Relaxed structures: MgTe

In MgTe, a fraction x of the Te atoms was replaced by S. Every composition used one cell of 8 atoms with 4 of these sites, and the atoms and the lattice relaxed.

Mg2TeS (P4/mmm), relaxed in PBEsol (VASP):
{"group": "P4/mmm", "cell": {"a": 3.963, "c": 5.563}, "sites": [["Mg", "1a", 0, 0, 0], ["Mg", "1d", 0.5, 0.5, 0.5], ["S", "1b", 0, 0, 0.5], ["Te", "1c", 0.5, 0.5, 0]]}
